Relaxed structures: YLuRu6C4

Biaxial strain was applied to YLuRu6C4 in the (0001) plane. Positive strain is tensile. The atoms and the rest of the lattice relaxed, so that the only stress is the imposed one.

YLuRu6C4 (P6/mmm), relaxed in r2SCAN (VASP):
{"group": "P6/mmm", "cell": {"a": 5.448, "c": 5.811}, "sites": [["C", "2c", "1/3", "2/3", 0], ["C", "2d", "1/3", "2/3", 0.5], ["Lu", "1a", 0, 0, 0], ["Ru", "6i", 0, 0.5, 0.2481], ["Y", "1b", 0, 0, 0.5]]}

YLuRu6C4 (P6/mmm), relaxed in PBEsol (GPAW):
{"group": "P6/mmm", "cell": {"a": 5.419, "c": 5.746}, "sites": [["C", "2c", "1/3", "2/3", 0], ["C", "2d", "1/3", "2/3", 0.5], ["Lu", "1a", 0, 0, 0], ["Ru", "6i", 0, 0.5, 0.2483], ["Y", "1b", 0, 0, 0.5]]}

YLuRu6C4 (P6/mmm), relaxed in PBE (VASP):
{"group": "P6/mmm", "cell": {"a": 5.471, "c": 5.811}, "sites": [["C", "2c", "1/3", "2/3", 0], ["C", "2d", "1/3", "2/3", 0.5], ["Lu", "1a", 0, 0, 0], ["Ru", "6i", 0, 0.5, 0.2483], ["Y", "1b", 0, 0, 0.5]]}

YLuRu6C4 (P6/mmm), +0.75% biaxial strain in the (0001) plane, relaxed in r2SCAN (VASP):
{"group": "P6/mmm", "cell": {"a": 5.489, "c": 5.785}, "sites": [["C", "2c", "1/3", "2/3", 0], ["C", "2d", "1/3", "2/3", 0.5], ["Lu", "1a", 0, 0, 0], ["Ru", "6i", 0, 0.5, 0.248], ["Y", "1b", 0, 0, 0.5]]}

YLuRu6C4 (P6/mmm), +0.75% biaxial strain in the (0001) plane, relaxed in PBEsol (GPAW):
{"group": "P6/mmm", "cell": {"a": 5.459, "c": 5.714}, "sites": [["C", "2c", "1/3", "2/3", 0], ["C", "2d", "1/3", "2/3", 0.5], ["Lu", "1a", 0, 0, 0], ["Ru", "6i", 0, 0.5, 0.2482], ["Y", "1b", 0, 0, 0.5]]}

YLuRu6C4 (P6/mmm), +1.5% biaxial strain in the (0001) plane, relaxed in r2SCAN (VASP):
{"group": "P6/mmm", "cell": {"a": 5.53, "c": 5.76}, "sites": [["C", "2c", "1/3", "2/3", 0], ["C", "2d", "1/3", "2/3", 0.5], ["Lu", "1a", 0, 0, 0], ["Ru", "6i", 0, 0.5, 0.248], ["Y", "1b", 0, 0, 0.5]]}

YLuRu6C4 (P6/mmm), +1.5% biaxial strain in the (0001) plane, relaxed in PBEsol (GPAW):
{"group": "P6/mmm", "cell": {"a": 5.5, "c": 5.685}, "sites": [["C", "2c", "1/3", "2/3", 0], ["C", "2d", "1/3", "2/3", 0.5], ["Lu", "1a", 0, 0, 0], ["Ru", "6i", 0, 0.5, 0.2482], ["Y", "1b", 0, 0, 0.5]]}

YLuRu6C4 (P6/mmm), +2.25% biaxial strain in the (0001) plane, relaxed in r2SCAN (VASP):
{"group": "P6/mmm", "cell": {"a": 5.57, "c": 5.735}, "sites": [["C", "2c", "1/3", "2/3", 0], ["C", "2d", "1/3", "2/3", 0.5], ["Lu", "1a", 0, 0, 0], ["Ru", "6i", 0, 0.5, 0.248], ["Y", "1b", 0, 0, 0.5]]}

YLuRu6C4 (P6/mmm), +2.25% biaxial strain in the (0001) plane, relaxed in PBEsol (GPAW):
{"group": "P6/mmm", "cell": {"a": 5.541, "c": 5.659}, "sites": [["C", "2c", "1/3", "2/3", 0], ["C", "2d", "1/3", "2/3", 0.5], ["Lu", "1a", 0, 0, 0], ["Ru", "6i", 0, 0.5, 0.2483], ["Y", "1b", 0, 0, 0.5]]}

YLuRu6C4 (P6/mmm), +2.25% biaxial strain in the (0001) plane, relaxed in PBE (VASP):
{"group": "P6/mmm", "cell": {"a": 5.594, "c": 5.723}, "sites": [["C", "2c", "1/3", "2/3", 0], ["C", "2d", "1/3", "2/3", 0.5], ["Lu", "1a", 0, 0, 0], ["Ru", "6i", 0, 0.5, 0.2483], ["Y", "1b", 0, 0, 0.5]]}

YLuRu6C4 (P6/mmm), +2.25% biaxial strain in the (0001) plane, other dimensions held, relaxed in r2SCAN (VASP):
{"group": "P6/mmm", "cell": {"a": 5.57, "c": 5.811}, "sites": [["C", "2c", "1/3", "2/3", 0], ["C", "2d", "1/3", "2/3", 0.5], ["Lu", "1a", 0, 0, 0], ["Ru", "6i", 0, 0.5, 0.2478], ["Y", "1b", 0, 0, 0.5]]}

YLuRu6C4 (P6/mmm), +2.25% biaxial strain in the (0001) plane, other dimensions held, relaxed in PBEsol (GPAW):
{"group": "P6/mmm", "cell": {"a": 5.541, "c": 5.746}, "sites": [["C", "2c", "1/3", "2/3", 0], ["C", "2d", "1/3", "2/3", 0.5], ["Lu", "1a", 0, 0, 0], ["Ru", "6i", 0, 0.5, 0.248], ["Y", "1b", 0, 0, 0.5]]}
